Orthorhombic SPF3 from first principles

This crystal was derived from SNF3 (Pnma) by replacing N by P.

VASP relaxed the cell in r2SCAN+D3(BJ), with PBE PAW potentials (F, P, S), a 520 eV cutoff, Gaussian smearing of 0.02 eV. That geometry also served for the hybrid HSE06+D3(BJ) (VASP).

Computing times, on virtual CPUs of a shared Intel Xeon server
Method | k-points | One run
r2SCAN+D3(BJ) (VASP) | 3×4×3 | not given
r2SCAN+D3(BJ) (GPAW) | 3×4×3 | 22 min on 8 CPUs
GLLB-SC (GPAW) | 3×4×3 | 7.7 min on 2 CPUs
MGGAC (VASP) | 3×4×3 | not given
B1WC (VASP) | 2×2×2 | not given
HSE06+D3(BJ) (VASP) | 2×2×2 | not given
HSE06+BSE (VASP) | 3×4×3 | not given
One run is the wall time to compute the 20-atom cell from scratch, at fixed geometry with those k-points, plus any analysis of its bands, orbitals and charges, which differs between methods. The time of a method with +BSE in its name includes its semilocal bands and screening, but not the run whose gap it borrows.

The cell's proportions changed by 42% as it relaxed. The formation energy's elemental references include orthorhombic P and the S8 molecule.

The crystal is orthorhombic (Pnma). Its primitive cell in extended XYZ format, in Å:
20
Lattice="0 0 -8.1722 0 7.5039 0 5.9143 0 0" pbc="T T T"
P 3.787 1.876 -4.078
P 2.127 5.628 -4.095
P 0.83 5.628 -0.008
P 5.084 1.876 -8.164
F 0.937 1.876 -5.141
F 4.978 5.628 -3.031
F 3.894 5.628 -7.118
F 2.02 1.876 -1.055
F 5.327 4.479 -5.752
F 0.588 3.025 -2.42
F 2.37 3.025 -6.506
F 3.545 4.479 -1.666
F 3.545 6.777 -1.666
F 2.37 0.727 -6.506
F 0.588 0.727 -2.42
F 5.327 6.777 -5.752
S 2.526 1.876 -5.382
S 3.389 5.628 -2.791
S 5.483 5.628 -6.877
S 0.431 1.876 -1.296

Property | Method and value
Band gap (eV) | r2SCAN+D3(BJ) gives 3.38, HSE06+D3(BJ) gives 4.30
Formation energy (eV/atom) | r2SCAN+D3(BJ) gives −0.848
Volume per atom (Å³) | r2SCAN+D3(BJ) gives 18.13
Harmonic-mean electron mass (m_e) | r2SCAN+D3(BJ) gives 1.545

In r2SCAN+D3(BJ) the gap is direct; the valence edge is mainly P p, F p and S p. The machine-learned potential SevenNet-0+D3(BJ) disagrees on the volume per atom, giving 20.03 Å³. Rev-vdW-DF2 in the program Quantum ESPRESSO disagrees on the harmonic-mean electron mass, giving 1.105 m_e. Excitons were added by the Bethe-Salpeter equation (HSE06+BSE, in VASP), on r2SCAN bands moved rigidly to the gap of HSE06+D3(BJ). In tests, such excitons' binding energies lay 10 to 90% above those of published calculations. The ions are held still. In a polar crystal their screening weakens the real binding, at times severalfold if it is well under 1 eV. In HSE06+BSE, the lowest direct exciton's binding energy is 2.32 eV. The binding energy counts from the smallest direct gap, and that exciton is dark or weak.

At 0 K, the machine-learned potential SevenNet-0+D3(BJ) finds no imaginary vibration in a supercell of 40 atoms.